Relaxed structures from a DFT study of interstitial Ag in SnO2 (P42/mnm)

They can include metastable forms and reference structures, such as a clean host or a free molecule. Learned potentials proposed many of the starting structures, and made any amorphous part.

A periodic cell (AgO48Sn24, charge +1), relaxed in r2SCAN:
73
Lattice="9.5187 0 0 0 9.5187 0 0 0 9.6027" pbc="T T T"
O 8.072 3.314 0.002
O 6.2 6.231 0.003
Ag 2.369 0.004 0.765
O 8.572 0.941 1.619
O 4.054 1.139 1.618
Sn 7.13 2.413 1.614
Sn 2.405 2.578 1.629
O 5.689 3.848 1.596
O 0.95 3.964 1.619
O 3.807 5.583 1.621
O 8.584 5.697 1.597
Sn 2.35 6.964 1.631
Sn 7.141 7.131 1.615
O 0.69 8.395 1.625
O 5.706 8.608 1.621
O 1.472 1.463 3.136
O 3.279 8.084 3.137
Sn 4.779 0.021 3.212
Sn 9.491 0.006 3.212
O 6.25 1.459 3.221
O 8.072 3.311 3.202
Sn 4.795 4.756 3.225
Sn 9.478 4.786 3.224
O 6.203 6.231 3.203
O 8.02 8.087 3.222
O 3.307 3.343 3.262
O 1.45 6.197 3.264
O 3.801 0.917 4.789
O 8.616 0.935 4.816
Sn 2.345 2.368 4.801
Sn 7.156 2.385 4.809
O 0.906 3.834 4.799
O 5.706 3.846 4.809
O 3.85 5.711 4.799
O 8.568 5.699 4.81
Sn 2.409 7.177 4.803
Sn 7.116 7.16 4.81
O 0.953 8.629 4.789
O 5.655 8.608 4.816
Sn 4.734 0.046 6.401
O 1.457 1.454 6.415
O 6.186 1.501 6.401
O 3.316 3.279 6.384
O 8.083 3.322 6.391
Sn 0.007 4.791 6.391
Sn 4.749 4.754 6.39
O 6.194 6.219 6.391
O 1.439 6.266 6.385
O 8.087 8.045 6.402
O 3.297 8.093 6.415
Sn 0.02 9.501 6.401
O 8.55 0.93 7.942
O 5.728 8.619 7.94
Sn 2.373 2.421 7.988
Sn 7.151 2.433 7.976
O 0.949 3.905 7.981
O 5.692 3.856 7.998
O 3.808 5.642 7.98
O 8.583 5.69 7.998
Sn 2.384 7.125 7.988
Sn 7.121 7.111 7.976
O 3.817 0.907 8.062
O 0.937 8.636 8.063
Sn 9.322 0.038 9.574
O 6.311 1.459 9.581
O 1.241 1.711 9.584
O 3.317 3.325 9.582
Sn 4.774 4.78 9.588
Sn 9.498 4.767 9.588
O 1.439 6.222 9.582
O 3.525 7.832 9.581
O 7.961 8.085 9.582
Sn 4.945 9.505 9.572

A periodic cell (AgO48Sn24, charge +3), relaxed in r2SCAN:
73
Lattice="9.5187 0 0 0 9.5187 0 0 0 9.6027" pbc="T T T"
Sn 9.165 0.039 0.007
O 6.374 1.457 0.009
O 1.303 1.614 0.009
O 3.311 3.313 0.009
O 8.093 3.292 0.011
Sn 4.783 4.761 0.01
Sn 9.494 4.756 0.01
O 1.448 6.205 0.009
O 6.185 6.225 0.01
O 3.456 7.904 0.012
O 7.907 8.058 0.009
Ag 2.379 9.517 0.009
Sn 5.113 9.479 0.014
O 3.845 0.912 1.498
O 0.931 8.613 1.488
Sn 7.149 2.452 1.647
O 5.681 3.846 1.61
O 0.941 3.899 1.623
O 3.819 5.617 1.624
O 8.596 5.669 1.61
Sn 7.13 7.065 1.646
O 8.564 0.946 1.668
Sn 2.422 2.539 1.666
Sn 2.34 6.977 1.665
O 5.715 8.567 1.671
Sn 0.029 0.007 3.216
O 1.501 1.45 3.152
O 6.163 1.469 3.185
O 8.061 3.292 3.242
Sn 4.797 4.764 3.242
Sn 9.484 4.752 3.241
O 6.218 6.225 3.242
O 8.12 8.047 3.183
O 3.258 8.069 3.154
Sn 4.731 9.512 3.218
O 3.353 3.298 3.261
O 1.403 6.224 3.259
O 3.788 0.882 4.812
O 8.608 0.917 4.809
Sn 7.109 2.332 4.812
Sn 2.358 2.355 4.811
O 0.92 3.813 4.811
O 5.706 3.83 4.814
O 3.84 5.704 4.811
O 8.573 5.686 4.812
Sn 2.402 7.162 4.811
Sn 7.17 7.185 4.81
O 0.972 8.636 4.809
O 5.671 8.599 4.81
Sn 0.028 0.006 6.403
O 6.164 1.465 6.44
O 3.355 3.295 6.363
O 8.06 3.292 6.38
Sn 4.792 4.766 6.384
Sn 9.485 4.751 6.383
O 1.408 6.218 6.361
O 6.217 6.225 6.38
O 8.111 8.052 6.438
Sn 4.732 9.51 6.405
O 1.5 1.449 6.466
O 3.261 8.066 6.467
O 8.569 0.952 7.952
Sn 2.421 2.536 7.956
Sn 7.149 2.453 7.976
O 5.679 3.846 8.013
O 0.938 3.894 8
O 3.82 5.623 8.001
O 8.598 5.671 8.012
Sn 2.337 6.982 7.956
Sn 7.129 7.064 7.976
O 5.71 8.569 7.955
O 3.827 0.905 8.131
O 0.92 8.606 8.122

A periodic cell (AgO48Sn24, charge +2, atomic moments summing to 0.9 μB), relaxed in r2SCAN:
73
Lattice="9.5187 0 0 0 9.5187 0 0 0 9.6027" pbc="T T T"
Ag 2.376 0.013 0.009
Sn 9.211 0.05 0.01
O 6.364 1.458 0.009
O 1.25 1.695 0.009
O 3.305 3.33 0.01
O 8.079 3.318 0.01
Sn 4.772 4.776 0.01
Sn 9.5 4.769 0.009
O 1.45 6.214 0.009
O 6.194 6.226 0.01
O 3.505 7.85 0.009
O 7.911 8.085 0.01
Sn 5.06 9.495 0.008
O 3.872 0.96 1.534
O 0.878 8.581 1.537
Sn 7.145 2.452 1.641
O 5.674 3.847 1.608
O 0.937 3.919 1.63
O 3.817 5.626 1.63
O 8.599 5.698 1.608
Sn 7.128 7.093 1.642
O 8.563 0.956 1.667
Sn 2.402 2.525 1.652
Sn 2.35 7.021 1.653
O 5.71 8.589 1.665
Sn 0.02 0.003 3.216
Sn 4.734 0.022 3.215
O 1.486 1.456 3.162
O 6.19 1.476 3.199
O 8.058 3.323 3.232
Sn 4.781 4.764 3.235
Sn 9.492 4.78 3.235
O 6.214 6.223 3.232
O 3.267 8.089 3.162
O 8.082 8.069 3.2
O 3.325 3.315 3.256
O 1.429 6.229 3.257
O 3.794 0.913 4.81
O 8.619 0.936 4.812
Sn 2.346 2.368 4.811
Sn 7.13 2.359 4.81
O 0.904 3.826 4.812
O 5.697 3.835 4.81
O 3.849 5.718 4.812
O 8.576 5.71 4.811
Sn 2.408 7.176 4.812
Sn 7.143 7.186 4.811
O 0.96 8.632 4.811
O 5.654 8.608 4.811
Sn 0.021 0.003 6.407
Sn 4.734 0.023 6.406
O 6.189 1.479 6.422
O 3.327 3.313 6.366
O 8.06 3.321 6.389
Sn 4.782 4.763 6.387
Sn 9.491 4.781 6.387
O 1.428 6.231 6.367
O 6.214 6.222 6.389
O 8.085 8.066 6.423
O 1.488 1.454 6.461
O 3.267 8.09 6.461
O 8.562 0.955 7.956
Sn 2.403 2.524 7.97
Sn 7.146 2.452 7.98
O 5.676 3.848 8.014
O 0.94 3.92 7.991
O 3.817 5.625 7.991
O 8.597 5.695 8.014
Sn 2.354 7.02 7.97
Sn 7.127 7.092 7.981
O 5.712 8.589 7.954
O 3.877 0.964 8.087
O 0.881 8.583 8.089

A periodic cell (AgO48Sn24, charge +1), relaxed in r2SCAN:
73
Lattice="9.5187 0 0 0 9.5187 0 0 0 9.6027" pbc="T T T"
O 1.219 1.739 0
O 8.094 3.309 0
O 6.211 6.214 -0.001
Ag 2.398 9.517 0.132
O 8.571 0.932 1.643
O 3.973 1.034 1.582
Sn 7.158 2.427 1.624
Sn 2.415 2.502 1.632
O 5.696 3.84 1.595
O 0.97 3.928 1.626
O 3.81 5.593 1.626
O 8.604 5.683 1.596
Sn 2.368 7.024 1.631
Sn 7.146 7.099 1.623
O 0.811 8.493 1.578
O 5.734 8.596 1.64
O 1.492 1.44 3.148
O 3.295 8.083 3.148
Sn 4.767 0.023 3.204
O 6.233 1.471 3.209
O 8.085 3.316 3.21
Sn 4.788 4.745 3.22
Sn 9.513 4.78 3.221
O 1.457 6.218 3.249
O 6.212 6.212 3.208
O 8.067 8.056 3.208
Sn 0.017 9.501 3.204
O 3.326 3.306 3.251
O 3.81 0.905 4.797
O 8.638 0.928 4.801
Sn 2.354 2.352 4.801
Sn 7.167 2.369 4.801
O 0.919 3.819 4.799
O 5.718 3.834 4.802
O 3.863 5.705 4.8
O 8.583 5.692 4.801
Sn 2.43 7.173 4.8
Sn 7.133 7.156 4.8
O 0.972 8.618 4.795
O 5.664 8.599 4.803
Sn 4.759 0.03 6.396
O 1.482 1.442 6.44
O 6.22 1.481 6.396
O 3.328 3.291 6.362
O 8.089 3.317 6.387
Sn 4.777 4.744 6.383
Sn 0.006 4.782 6.381
O 1.455 6.233 6.361
O 6.211 6.207 6.387
O 8.079 8.046 6.395
O 3.301 8.083 6.439
Sn 0.023 9.496 6.393
O 8.564 0.929 7.946
O 5.737 8.597 7.949
O 3.916 0.979 8.037
Sn 7.163 2.433 7.974
Sn 2.404 2.468 7.975
O 5.696 3.842 8.004
O 0.971 3.917 7.974
O 3.814 5.611 7.976
O 8.602 5.679 8.001
Sn 2.377 7.058 7.973
Sn 7.139 7.093 7.974
O 0.866 8.548 8.032
Sn 9.287 0.027 9.593
O 6.362 1.448 9.596
O 3.326 3.313 9.597
Sn 0.006 4.753 9.598
Sn 4.775 4.773 9.599
O 1.453 6.213 9.596
O 3.569 7.776 9.6
O 7.954 8.069 9.595
Sn 5.016 9.503 9.594

A periodic cell (AgO96Sn48, charge +1), relaxed in r2SCAN:
145
Lattice="-9.5187 -9.5187 0 9.5187 -9.5187 0 0 -9.5187 9.6027" pbc="T T T"
O 3.307 -10.981 0.002
Sn -0.001 -9.51 0.001
Sn 4.76 -9.526 0.001
O 1.453 -8.055 0.002
O -1.456 -6.203 0.006
Sn -0.015 -4.768 0
Sn -4.744 -4.75 0
O -3.303 -3.315 0.006
Ag -7.143 -9.524 0.769
O -0.948 -18.114 1.62
Sn -2.389 -16.642 1.601
Sn 2.398 -16.475 1.631
O -3.822 -15.198 1.594
O 0.93 -15.116 1.62
O -5.688 -13.44 1.621
O -0.937 -13.357 1.594
O 3.819 -13.375 1.603
Sn -7.157 -12.083 1.633
Sn -2.37 -11.913 1.601
Sn 2.372 -11.899 1.599
Sn 7.13 -11.904 1.613
O -8.818 -10.653 1.631
O -3.81 -10.44 1.62
O 0.918 -10.444 1.599
O 5.682 -10.448 1.602
O -0.922 -8.589 1.602
O 3.842 -8.592 1.599
O -5.466 -8.39 1.628
Sn -2.371 -7.132 1.613
Sn 2.387 -7.137 1.599
O -3.837 -5.69 1.605
O 0.94 -5.662 1.603
O -0.922 -3.828 1.606
O 1.478 -17.593 3.143
O -6.237 -10.963 3.144
O -1.499 -20.477 3.222
Sn -0.025 -19.05 3.219
O -3.304 -17.578 3.201
O -6.206 -15.746 3.209
O -1.451 -15.731 3.2
Sn -4.736 -14.308 3.218
Sn 4.775 -14.263 3.208
Sn -0.023 -14.248 3.217
O -3.307 -12.825 3.2
O 1.447 -12.81 3.209
O 6.213 -12.823 3.206
O -1.455 -10.978 3.201
O 3.308 -10.975 3.194
Sn -4.734 -9.506 3.218
Sn -0.002 -9.517 3.198
Sn 4.762 -9.52 3.199
O -3.263 -8.077 3.221
O 1.451 -8.062 3.194
O -1.453 -6.215 3.207
Sn -0.016 -4.775 3.209
O 3.302 -15.689 3.253
O -8.059 -12.869 3.255
Sn 2.4 -21.399 4.808
O 0.944 -19.946 4.797
O -0.914 -18.107 4.807
O 3.815 -18.129 4.796
Sn -2.376 -16.664 4.801
Sn 2.359 -16.676 4.807
O -3.826 -15.211 4.814
O 0.916 -15.208 4.795
O 5.694 -15.203 4.798
O 8.583 -13.352 4.798
O -5.675 -13.348 4.795
O -0.933 -13.345 4.814
O 3.845 -13.341 4.805
Sn -2.383 -11.892 4.801
Sn 2.391 -11.892 4.795
Sn 7.123 -11.896 4.812
O -3.845 -10.449 4.807
O 0.934 -10.444 4.797
O 5.67 -10.439 4.811
O -0.911 -8.598 4.811
O 3.826 -8.593 4.797
Sn -2.364 -7.141 4.812
Sn 2.369 -7.145 4.795
O 0.914 -5.697 4.805
Sn 0.002 -23.78 6.392
O 1.456 -22.325 6.392
O -1.439 -20.504 6.398
O 3.308 -20.487 6.407
Sn -4.776 -19.016 6.396
Sn 0.006 -19.047 6.408
Sn 4.754 -19.028 6.408
O -3.311 -17.57 6.408
O 1.451 -17.587 6.407
O 6.199 -17.57 6.398
O -6.206 -15.745 6.396
O -1.445 -15.726 6.388
O 3.303 -15.75 6.391
O 8.068 -15.726 6.406
Sn -4.765 -14.28 6.402
Sn 0.007 -14.275 6.402
Sn 4.757 -14.294 6.391
O -3.314 -12.829 6.388
O 1.447 -12.81 6.395
O 6.21 -12.83 6.407
O -1.448 -10.984 6.408
O 3.295 -10.961 6.408
Sn 0.017 -9.539 6.396
O 1.464 -8.076 6.408
O -3.78 -19.95 7.949
O 8.542 -18.122 7.95
O 0.946 -24.671 7.982
O -0.928 -22.874 7.999
O 3.836 -22.874 8.003
Sn -2.363 -21.433 7.995
Sn 2.377 -21.419 8.005
O 0.924 -19.964 8.009
O 5.674 -19.968 7.995
O -0.915 -18.105 7.995
O 3.835 -18.11 8.009
Sn 2.382 -16.654 8.004
Sn -7.15 -16.629 7.985
Sn -2.349 -16.633 7.986
Sn 7.122 -16.641 7.995
O -3.83 -15.202 8.002
O 0.923 -15.199 8.003
O 5.686 -15.201 7.998
O -0.928 -13.352 8.002
O 3.813 -13.404 7.981
Sn -2.41 -11.922 7.986
Sn 2.392 -11.926 7.984
O -5.698 -18.14 8.059
O 0.938 -10.417 8.059
O 1.24 -26.866 9.576
O -1.443 -25.259 9.598
Sn -0.004 -23.789 9.591
O -3.316 -22.333 9.598
O 1.448 -22.336 9.601
O -5.993 -20.727 9.573
O -1.474 -20.479 9.601
O 7.983 -20.497 9.584
Sn -4.57 -19.056 9.573
Sn 9.328 -19.02 9.572
O -3.225 -17.577 9.584
O 6.234 -17.596 9.601
O -6.209 -15.716 9.584
O 3.311 -15.738 9.601
Sn 4.764 -14.285 9.591
O 1.452 -12.839 9.585

A periodic cell (AgO96Sn48, charge +3), relaxed in r2SCAN:
145
Lattice="-9.5187 -9.5187 0 9.5187 -9.5187 0 0 -9.5187 9.6027" pbc="T T T"
O 1.299 -17.434 0
O -1.434 -15.759 0
Sn -4.746 -14.289 0
Sn -0.013 -14.267 0
Sn 4.767 -14.266 0
O -3.325 -12.797 0
O 1.452 -12.835 0
O -6.058 -11.121 0.001
O 3.316 -10.989 0
O 7.978 -11.034 0
O -1.533 -10.925 0
Ag -7.139 -9.519 0
Sn -4.403 -9.547 0.004
Sn -0.011 -9.505 0
Sn 4.772 -9.531 0
O 6.294 -8.112 0
O -3.217 -8.003 0
O 1.445 -8.048 0
O -1.452 -6.188 0.001
O 3.309 -6.202 0
Sn -0.006 -4.771 0
O -3.305 -3.331 0
O 1.46 -3.308 0.001
O -8.577 -10.422 1.49
O -5.684 -8.605 1.5
Sn -2.404 -16.624 1.614
O -3.832 -15.189 1.598
O 0.915 -15.175 1.608
O -5.672 -13.383 1.609
O -0.926 -13.369 1.599
O 3.819 -13.377 1.607
Sn -2.354 -11.933 1.615
Sn 2.372 -11.898 1.593
Sn 7.105 -11.946 1.623
O 0.908 -10.452 1.586
O 5.691 -10.46 1.606
O -0.931 -8.577 1.606
O 3.852 -8.586 1.586
Sn -2.344 -7.091 1.624
Sn 2.388 -7.14 1.593
O -3.846 -5.688 1.605
O 0.942 -5.66 1.607
O -0.912 -3.831 1.605
O -0.946 -18.095 1.657
Sn 2.418 -16.504 1.663
Sn -7.171 -12.053 1.663
O -3.81 -10.463 1.661
O -1.419 -20.496 3.175
Sn 0.025 -19.028 3.221
O -3.318 -17.579 3.2
O 1.504 -17.591 3.16
O -6.206 -15.736 3.197
O -1.458 -15.734 3.208
Sn -4.74 -14.293 3.22
Sn -0.018 -14.266 3.219
Sn 4.774 -14.258 3.212
O -3.299 -12.825 3.208
O 1.448 -12.822 3.196
O 6.221 -12.822 3.227
O -6.261 -10.965 3.16
O -1.44 -10.978 3.2
O 3.305 -10.971 3.186
Sn -4.781 -9.524 3.223
Sn 0.004 -9.518 3.186
Sn 4.755 -9.52 3.186
O -3.335 -8.059 3.178
O 1.455 -8.067 3.186
O -1.459 -6.214 3.228
Sn -0.012 -4.778 3.212
O 3.341 -15.727 3.257
O -8.099 -12.826 3.256
Sn -2.363 -21.395 4.805
Sn 2.391 -21.405 4.83
O 0.942 -19.946 4.801
O -0.919 -18.114 4.805
O 3.817 -18.128 4.803
Sn -2.395 -16.679 4.798
Sn 2.371 -16.669 4.83
O -3.827 -15.209 4.81
O 0.921 -15.218 4.792
O 5.692 -15.207 4.794
O -5.68 -13.34 4.792
O -0.931 -13.349 4.809
O 3.84 -13.338 4.81
O 8.588 -13.347 4.793
Sn -2.365 -11.878 4.798
Sn 2.389 -11.888 4.772
O -3.841 -10.443 4.806
O 0.943 -10.428 4.8
O 5.68 -10.442 4.797
O -0.918 -8.595 4.797
O 3.818 -8.61 4.801
Sn -2.393 -7.16 4.805
Sn 2.37 -7.151 4.773
O 0.922 -5.697 4.811
O -6.178 -15.73 6.347
O 1.42 -12.829 6.346
Sn -0.018 -23.782 6.383
O 1.448 -22.339 6.407
O -1.441 -20.495 6.403
O 3.305 -20.489 6.417
Sn -4.782 -19.047 6.381
Sn 0.005 -19.037 6.417
Sn 4.757 -19.038 6.417
O -3.338 -17.579 6.428
O 1.455 -17.585 6.416
O 6.2 -17.578 6.402
O -1.46 -15.734 6.375
O 3.313 -15.734 6.407
O 8.06 -15.731 6.395
Sn -4.746 -14.259 6.391
Sn -0.013 -14.298 6.39
Sn 4.778 -14.29 6.384
O -3.299 -12.824 6.375
O 6.218 -12.822 6.395
O -1.424 -10.978 6.425
O 3.257 -10.966 6.442
Sn 0.023 -9.513 6.38
O 1.502 -8.072 6.442
O -3.813 -19.98 7.946
O 8.571 -18.092 7.941
Sn -7.106 -16.504 7.94
Sn 2.342 -12.051 7.939
O 0.913 -24.693 7.994
O -0.927 -22.886 8.005
O 3.818 -22.896 7.996
Sn -2.355 -21.45 7.989
Sn 2.372 -21.416 8.01
O 0.908 -19.97 8.017
O 5.691 -19.98 7.997
O -0.93 -18.095 7.996
O 3.852 -18.105 8.017
Sn 2.388 -16.658 8.009
Sn -2.344 -16.609 7.98
Sn 7.114 -16.623 7.987
O -3.846 -15.207 7.997
O 0.941 -15.179 7.995
O 5.687 -15.187 8.004
O -0.913 -13.35 7.997
O 3.845 -13.381 7.994
Sn -2.413 -11.947 7.979
O -5.7 -18.134 8.113
O 0.927 -10.433 8.103
O 3.3 -25.248 9.602
Sn 9.164 -19.008 9.599

A periodic cell (AgO96Sn48, charge +2, atomic moments summing to 0.9 μB), relaxed in r2SCAN:
145
Lattice="-9.5187 -9.5187 0 9.5187 -9.5187 0 0 -9.5187 9.6027" pbc="T T T"
O 1.25 -17.362 0
O -1.44 -15.751 0
O 3.302 -15.722 0
Sn -4.753 -14.282 0
Sn -0.007 -14.274 0
O -3.32 -12.805 0
O 1.451 -12.83 0
O -6.01 -11.193 0
O 3.313 -10.985 0
O 7.972 -11.012 0
O -1.516 -10.936 0
Ag -7.14 -9.518 0
Sn -4.455 -9.546 0
Sn -0.011 -9.509 0
Sn 4.769 -9.527 0
Sn 9.214 -9.49 0
O 1.447 -8.052 0
O 6.275 -8.1 0
O -3.213 -8.024 0
O -1.452 -6.191 0
O 3.308 -6.207 0
Sn -4.752 -4.751 0
Sn -0.007 -4.766 0
O -3.306 -3.327 0
O 1.457 -3.314 0
O -8.626 -10.463 1.535
O -5.652 -8.573 1.535
Sn -2.401 -16.629 1.612
Sn 2.4 -16.528 1.646
O -3.833 -15.194 1.597
O 0.926 -15.153 1.619
O -5.686 -13.403 1.619
O -0.927 -13.362 1.597
O 3.823 -13.371 1.605
Sn -7.159 -12.027 1.646
Sn -2.359 -11.926 1.612
Sn 2.374 -11.899 1.596
Sn 7.108 -11.936 1.622
O 0.912 -10.45 1.589
O 5.683 -10.457 1.608
O -0.925 -8.579 1.608
O 3.847 -8.586 1.589
Sn -2.348 -7.101 1.622
Sn 2.385 -7.138 1.597
O -3.842 -5.689 1.604
O 0.936 -5.666 1.605
O -0.918 -3.829 1.605
O -0.96 -18.104 1.655
O -3.8 -10.451 1.655
O -1.444 -20.496 3.189
Sn 0.017 -19.045 3.215
O -3.318 -17.575 3.203
O 1.489 -17.593 3.163
O -6.209 -15.741 3.203
O -1.458 -15.728 3.205
O 3.325 -15.724 3.244
Sn -4.745 -14.297 3.219
Sn -0.015 -14.258 3.218
Sn 4.767 -14.266 3.209
O -8.084 -12.831 3.244
O -3.302 -12.828 3.205
O 1.449 -12.814 3.203
O 6.213 -12.826 3.222
O -6.249 -10.962 3.163
O -1.442 -10.98 3.203
O 3.306 -10.969 3.19
Sn -4.777 -9.51 3.215
Sn 0.004 -9.522 3.191
Sn 4.755 -9.515 3.191
O -3.316 -8.059 3.189
O 1.453 -8.068 3.19
O -1.454 -6.211 3.222
Sn -0.008 -4.771 3.209
Sn -2.377 -21.401 4.806
Sn 2.394 -21.406 4.821
O 0.941 -19.952 4.802
O -0.914 -18.115 4.801
O 3.817 -18.122 4.802
Sn -2.383 -16.673 4.797
Sn 2.365 -16.668 4.82
O -3.827 -15.209 4.811
O 0.917 -15.214 4.794
O 5.692 -15.209 4.792
O -5.677 -13.341 4.795
O -0.933 -13.346 4.81
O 3.842 -13.341 4.808
O 8.586 -13.346 4.792
Sn -2.378 -11.883 4.797
Sn 2.394 -11.887 4.782
O -3.846 -10.441 4.801
O 0.941 -10.433 4.801
O 5.673 -10.441 4.802
O -0.914 -8.596 4.802
O 3.817 -8.603 4.801
Sn -2.383 -7.155 4.806
Sn 2.365 -7.15 4.783
O 0.917 -5.695 4.809
Sn -0.016 -23.777 6.384
O 1.449 -22.333 6.4
O -1.442 -20.499 6.4
O 3.306 -20.488 6.413
Sn -4.777 -19.029 6.388
Sn 0.004 -19.04 6.412
Sn 4.755 -19.034 6.411
O -3.316 -17.578 6.413
O 1.453 -17.586 6.413
O 6.2 -17.575 6.4
O -6.194 -15.724 6.359
O -1.454 -15.729 6.38
O 3.309 -15.741 6.4
O 8.061 -15.727 6.398
Sn -4.751 -14.266 6.394
Sn -0.008 -14.289 6.393
Sn 4.774 -14.297 6.384
O -3.306 -12.826 6.381
O 1.434 -12.831 6.359
O 6.216 -12.828 6.398
O -1.444 -10.977 6.413
O 3.269 -10.963 6.439
Sn 0.017 -9.527 6.388
O 1.489 -8.074 6.44
O -3.8 -19.969 7.948
O 8.558 -18.104 7.947
O 0.926 -24.671 7.984
O -0.927 -22.88 8.006
O 3.823 -22.889 7.998
Sn -2.359 -21.445 7.991
Sn 2.374 -21.417 8.007
O 0.912 -19.969 8.014
O 5.684 -19.976 7.994
O -0.925 -18.098 7.995
O 3.846 -18.105 8.013
Sn 2.385 -16.657 8.006
Sn -2.348 -16.619 7.981
Sn 7.118 -16.629 7.99
Sn -7.119 -16.528 7.957
O -3.842 -15.207 7.998
O 0.936 -15.184 7.997
O 5.685 -15.193 8.006
O 3.833 -13.403 7.984
O -0.918 -13.348 7.998
Sn 2.359 -12.027 7.957
Sn -2.411 -11.936 7.981
O -5.653 -18.092 8.067
O 0.891 -10.464 8.067

A periodic cell (AgO48Sn24, charge +2, atomic moments summing to 0.9 μB), relaxed in r2SCAN:
73
Lattice="9.5187 0 0 0 9.5187 0 0 0 9.6027" pbc="T T T"
O 1.476 1.406 0.015
O 6.231 1.447 -0.001
Sn 0.003 4.747 0.003
Sn 4.814 4.703 0.003
O 3.344 8.042 0.015
O 8.106 8.003 0.003
Sn 0.018 9.48 0.002
Sn 4.805 9.484 0.001
O 3.847 0.896 1.571
O 8.638 0.918 1.598
Sn 2.41 2.363 1.585
Sn 7.193 2.371 1.586
O 0.929 3.79 1.591
O 5.747 3.827 1.614
O 8.589 5.622 1.615
O 3.889 5.657 1.593
Sn 2.41 7.085 1.584
Sn 7.143 7.08 1.588
O 5.698 8.532 1.6
O 0.972 8.55 1.572
O 6.207 1.399 3.114
O 8.129 8.051 3.116
O 1.493 1.424 3.186
O 3.333 3.272 3.191
Sn 0.044 4.719 3.189
Sn 4.777 4.727 3.19
O 1.486 6.176 3.19
O 3.327 8.024 3.185
Sn 0.092 9.472 3.154
Sn 4.725 9.496 3.156
O 8.04 3.284 3.284
O 6.297 6.163 3.283
Sn 7.126 2.097 4.744
Sn 7.204 7.354 4.743
O 8.606 0.759 4.762
O 3.861 0.899 4.798
Sn 2.411 2.318 4.778
O 0.978 3.796 4.771
O 3.838 5.649 4.77
Sn 2.408 7.13 4.776
O 0.956 8.55 4.797
O 5.73 8.694 4.762
O 5.537 3.637 4.856
O 8.802 5.813 4.853
Ag 7.17 4.723 5.685
O 8.276 3.073 6.345
O 6.061 6.378 6.343
O 1.471 1.421 6.39
O 6.24 1.395 6.417
O 3.197 3.281 6.424
Sn 0.294 4.687 6.447
Sn 4.522 4.761 6.447
O 1.623 6.165 6.423
O 3.346 8.026 6.389
O 8.095 8.051 6.416
Sn 0.054 9.487 6.407
Sn 4.762 9.479 6.405
O 5.729 3.852 7.907
O 8.607 5.598 7.907
O 3.869 0.88 7.999
O 8.616 0.877 8
Sn 2.398 2.278 8.032
Sn 7.162 2.321 8.006
Sn 7.178 7.131 8.009
Sn 2.421 7.167 8.034
O 0.952 8.568 7.998
O 5.72 8.568 7.997
O 0.986 3.77 8.079
O 3.838 5.682 8.078
O 3.366 3.251 9.588
O 8.069 3.297 9.573
O 1.452 6.197 9.589
O 6.269 6.153 9.574

A periodic cell (AgO48Sn24, charge +3), relaxed in HSE06:
73
Lattice="9.5187 0 0 0 9.5187 0 0 0 9.6027" pbc="T T T"
Sn 9.169 0.025 0.007
O 6.367 1.47 0.01
O 1.331 1.588 0.009
O 3.306 3.312 0.009
O 8.089 3.296 0.01
Sn 4.785 4.759 0.009
Sn 9.493 4.759 0.009
O 1.454 6.204 0.01
O 6.189 6.221 0.01
O 3.429 7.929 0.011
O 7.913 8.046 0.009
Ag 2.38 9.518 0.011
Sn 5.109 9.492 0.014
O 3.827 0.897 1.495
O 0.945 8.626 1.485
Sn 7.15 2.453 1.647
O 5.68 3.848 1.611
O 0.936 3.894 1.621
O 3.826 5.622 1.622
O 8.598 5.669 1.611
Sn 7.129 7.064 1.646
O 8.565 0.94 1.659
Sn 2.42 2.538 1.667
Sn 2.343 6.978 1.666
O 5.715 8.574 1.662
Sn 0.026 0.012 3.216
O 1.496 1.46 3.158
O 6.168 1.467 3.186
O 8.059 3.292 3.239
Sn 4.795 4.766 3.24
Sn 9.485 4.75 3.239
O 6.221 6.225 3.239
O 8.114 8.049 3.184
O 3.265 8.056 3.158
Sn 4.734 9.507 3.219
O 3.349 3.3 3.259
O 1.41 6.219 3.256
O 3.795 0.88 4.813
O 8.606 0.917 4.811
Sn 7.108 2.336 4.812
Sn 2.361 2.356 4.812
O 0.918 3.814 4.811
O 5.702 3.835 4.812
O 3.842 5.703 4.81
O 8.577 5.682 4.811
Sn 2.399 7.161 4.811
Sn 7.17 7.181 4.81
O 0.965 8.637 4.809
O 5.673 8.6 4.811
Sn 0.026 0.01 6.404
O 6.165 1.467 6.438
O 3.349 3.299 6.366
O 8.057 3.292 6.383
Sn 4.793 4.768 6.383
Sn 9.484 4.75 6.382
O 1.411 6.216 6.363
O 6.22 6.226 6.383
O 8.109 8.051 6.436
Sn 4.734 9.505 6.406
O 1.494 1.461 6.464
O 3.265 8.056 6.464
O 8.565 0.943 7.96
Sn 2.417 2.538 7.955
Sn 7.149 2.453 7.976
O 5.679 3.847 8.011
O 0.934 3.894 8
O 3.824 5.624 8
O 8.598 5.67 8.01
Sn 2.339 6.98 7.955
Sn 7.128 7.064 7.976
O 5.712 8.576 7.964
O 3.815 0.891 8.137
O 0.934 8.619 8.126
